Relaxed structures: Ti2AlN

In Ti2AlN, every Ti atom was replaced by Nb or Hf. Each began in the structure of Ti2AlN, and the atoms and the lattice relaxed within its symmetry.

Nb2AlN (P63/mmc), relaxed in LDA (VASP):
{"group": "P6_3/mmc", "cell": {"a": 2.979, "c": 14.234}, "sites": [["Al", "2c", "1/3", "2/3", 0.25], ["N", "2a", 0, 0, 0], ["Nb", "4f", "1/3", "2/3", 0.5941]]}

Nb2AlN (P63/mmc), relaxed in r2SCAN+rVV10 (VASP):
{"group": "P6_3/mmc", "cell": {"a": 2.996, "c": 14.457}, "sites": [["Al", "2c", "1/3", "2/3", 0.25], ["N", "2a", 0, 0, 0], ["Nb", "4f", "1/3", "2/3", 0.595]]}

Nb2AlN (P63/mmc), relaxed in r2SCAN-L (VASP):
{"group": "P6_3/mmc", "cell": {"a": 2.989, "c": 14.428}, "sites": [["Al", "2c", "1/3", "2/3", 0.25], ["N", "2a", 0, 0, 0], ["Nb", "4f", "1/3", "2/3", 0.5947]]}

Hf2AlN (P63/mmc), relaxed in LDA (VASP):
{"group": "P6_3/mmc", "cell": {"a": 3.145, "c": 14.092}, "sites": [["Al", "2c", "1/3", "2/3", 0.25], ["Hf", "4f", "1/3", "2/3", 0.5887], ["N", "2a", 0, 0, 0]]}

Hf2AlN (P63/mmc), relaxed in r2SCAN+rVV10 (VASP):
{"group": "P6_3/mmc", "cell": {"a": 3.167, "c": 14.246}, "sites": [["Al", "2c", "1/3", "2/3", 0.25], ["Hf", "4f", "1/3", "2/3", 0.5895], ["N", "2a", 0, 0, 0]]}

Hf2AlN (P63/mmc), relaxed in r2SCAN-L (VASP):
{"group": "P6_3/mmc", "cell": {"a": 3.179, "c": 14.234}, "sites": [["Al", "2c", "1/3", "2/3", 0.25], ["Hf", "4f", "1/3", "2/3", 0.59], ["N", "2a", 0, 0, 0]]}

Hf2AlN (P63/mmc), held on the lattice of Ti2AlN, relaxed in r2SCAN (our DFT code):
{"group": "P6_3/mmc", "cell": {"a": 2.976, "c": 13.622}, "sites": [["Al", "2c", "1/3", "2/3", 0.25], ["Hf", "4f", "1/3", "2/3", 0.5935], ["N", "2a", 0, 0, 0]]}

Hf2AlN (P63/mmc), held on the lattice of Ti2AlN, relaxed in PBEsol (our DFT code):
{"group": "P6_3/mmc", "cell": {"a": 2.964, "c": 13.537}, "sites": [["Al", "2c", "1/3", "2/3", 0.25], ["Hf", "4f", "1/3", "2/3", 0.5931], ["N", "2a", 0, 0, 0]]}

Hf2AlN (P63/mmc), held on the lattice of Ti2AlN, relaxed in LDA (VASP):
{"group": "P6_3/mmc", "cell": {"a": 2.946, "c": 13.427}, "sites": [["Al", "2c", "1/3", "2/3", 0.25], ["Hf", "4f", "1/3", "2/3", 0.593], ["N", "2a", 0, 0, 0]]}

Hf2AlN (P63/mmc), held on the lattice of Ti2AlN, relaxed in r2SCAN+rVV10 (VASP):
{"group": "P6_3/mmc", "cell": {"a": 2.974, "c": 13.601}, "sites": [["Al", "2c", "1/3", "2/3", 0.25], ["Hf", "4f", "1/3", "2/3", 0.5933], ["N", "2a", 0, 0, 0]]}

Hf2AlN (P63/mmc), held on the lattice of Ti2AlN, relaxed in r2SCAN-L (VASP):
{"group": "P6_3/mmc", "cell": {"a": 2.978, "c": 13.591}, "sites": [["Al", "2c", "1/3", "2/3", 0.25], ["Hf", "4f", "1/3", "2/3", 0.5939], ["N", "2a", 0, 0, 0]]}
